Relaxed structures: GeSb2Se2Te2

Biaxial strain was applied to a sheet of GeSb2Se2Te2 in its plane. Positive strain is tensile. Only the atoms relaxed in the strained cells.

A sheet of GeSb2Se2Te2, relaxed in PBEsol (GPAW):
7
Lattice="4.0543 0 0 -2.0271 3.5111 0 0 0 23.7159" pbc="T T F"
Se 0 0 6.564
Ge 0 2.341 7.769
Se 2.027 1.17 9.728
Sb 0 0 11.271
Te 0 2.341 13.319
Sb 2.027 1.17 15.382
Te 0 0 17.17

A sheet of GeSb2Se2Te2, +1.2% biaxial strain in its plane, relaxed in PBEsol (GPAW):
7
Lattice="4.1028 0 0 -2.0514 3.5531 0 0 0 23.7159" pbc="T T F"
Se 0 0 6.619
Ge 0 2.369 7.802
Se 2.051 1.184 9.759
Sb 0 0 11.272
Te 0 2.369 13.302
Sb 2.051 1.184 15.341
Te 0 0 17.109

A sheet of GeSb2Se2Te2, +2.4% biaxial strain in its plane, relaxed in PBEsol (GPAW):
7
Lattice="4.1514 0 0 -2.0757 3.5952 0 0 0 23.7159" pbc="T T F"
Se 0 0 6.677
Ge 0 2.397 7.836
Se 2.076 1.198 9.788
Sb 0 0 11.272
Te 0 2.397 13.284
Sb 2.076 1.198 15.299
Te 0 0 17.047

A sheet of GeSb2Se2Te2, +3.6% biaxial strain in its plane, relaxed in PBEsol (GPAW):
7
Lattice="4.2001 0 0 -2.1 3.6374 0 0 0 23.7159" pbc="T T F"
Se 0 0 6.736
Ge 0 2.425 7.87
Se 2.1 1.212 9.818
Sb 0 0 11.272
Te 0 2.425 13.265
Sb 2.1 1.212 15.258
Te 0 0 16.986
